Relaxed structures: Cu2HgSiSe4

In Cu2HgSiSe4, a fraction x of the Hg atoms was replaced by Zn. Every composition used one cell of 16 atoms with 2 of these sites, and the atoms and the lattice relaxed.

Cu2HgSiSe4 (C2), relaxed in PBE (VASP):
{"group": "C2", "cell": {"a": 8.088, "b": 11.474, "c": 5.719, "beta": 134.99}, "sites": [["Cu", "2a", 0, 0, 0], ["Cu", "2b", 0, 0.25, 0.5], ["Hg", "2b", 0, 0.7501, 0.5], ["Se", "4c", 0.2198, 0.3865, 0.9589], ["Se", "4c", 0.2393, 0.1135, 0.5195], ["Si", "2a", 0, 0.5, 0]]}

Cu2ZnSiSe4 (I-4), relaxed in PBE (VASP):
{"group": "I-4", "cell": {"a": 5.623, "c": 11.075}, "sites": [["Cu", "2a", 0, 0, 0], ["Cu", "2d", 0, 0.5, 0.75], ["Se", "8g", 0.2365, 0.7543, 0.6208], ["Si", "2b", 0, 0, 0.5], ["Zn", "2c", 0, 0.5, 0.25]]}
